Triclinic TiNbTa2Al4C8 from first principles

This crystal was built from TiTaAl2C4 (C2/m; itself made from HfTaC2 by substitution) by replacing 50% of the Ti by Nb in an ordered pattern.

VASP relaxed the cell in r2SCAN, with PBE PAW potentials (C, Al, Ti_sv, Nb_sv, Ta_pv), a 520 eV cutoff, Gaussian smearing of 0.1 eV. A copy was also relaxed with PBEsol (GPAW) and the machine-learned potential PET-OMat-S.

Computing times, on virtual CPUs of a shared Intel Xeon server
Method | k-points | One run
r2SCAN (VASP) | 7×7×6 | not given
PBEsol (GPAW) | 7×7×6 | 4.1 min on 8 CPUs
rSCAN (VASP) | 7×7×6 | not given
PET-OMat-S | n/a | under 1 s on 1 CPU
One run is the wall time to compute the 16-atom cell from scratch, at fixed geometry with those k-points, plus any analysis of its bands, orbitals and charges, which differs between methods.

The formation energy's elemental references include diamond-cubic C. The density of states is a broadened average over interpolated bands, and can be 20% or more from the value at the Fermi level itself.

The crystal is triclinic (P-1). Its primitive cell in fractional coordinates:
a, b, c = 5.27, 6.21, 6.21 Å; α, β, γ = 59.99°, 89.98°, 107.12°
C 0.748 0.4997 0.626
C 0.7466 0.9986 0.125
C 0.2534 0.5014 0.375
C 0.252 0.0003 0.874
C 0.7476 0.5006 0.1238
C 0.7481 0.9977 0.6269
C 0.2519 0.5023 0.8731
C 0.2524 0.9994 0.3762
Al 0.4992 0.7497 0.9963
Al 0.497 0.2462 0.5017
Al 0.503 0.2538 0.9983
Al 0.5008 0.7503 0.5037
Nb 0 0.25 0.25
Ti 0 0.75 0.75
Ta 0 0.25 0.75
Ta 0 0.75 0.25

Property | Method and value
Formation energy (eV/atom) | r2SCAN gives −0.253, PBEsol gives −0.132, PET-OMat-S gives −0.117
Volume per atom (Å³) | r2SCAN gives 10.34, PBEsol gives 10.24, PET-OMat-S gives 10.48
Bulk modulus (GPa) | PET-OMat-S gives 217
Density of states within 0.4 eV of E_F (states/eV per atom) | r2SCAN gives 0.23, PBEsol gives 0.27

It has no band gap in r2SCAN, and the states at the Fermi level are mainly C p.

At 0 K, PET-OMat-S finds no imaginary vibration in a supercell of 32 atoms. Its r2SCAN energy of mixing from TiTaAl2C4 and NbTaAl2C4 in the C2/m structure is −4 meV/atom.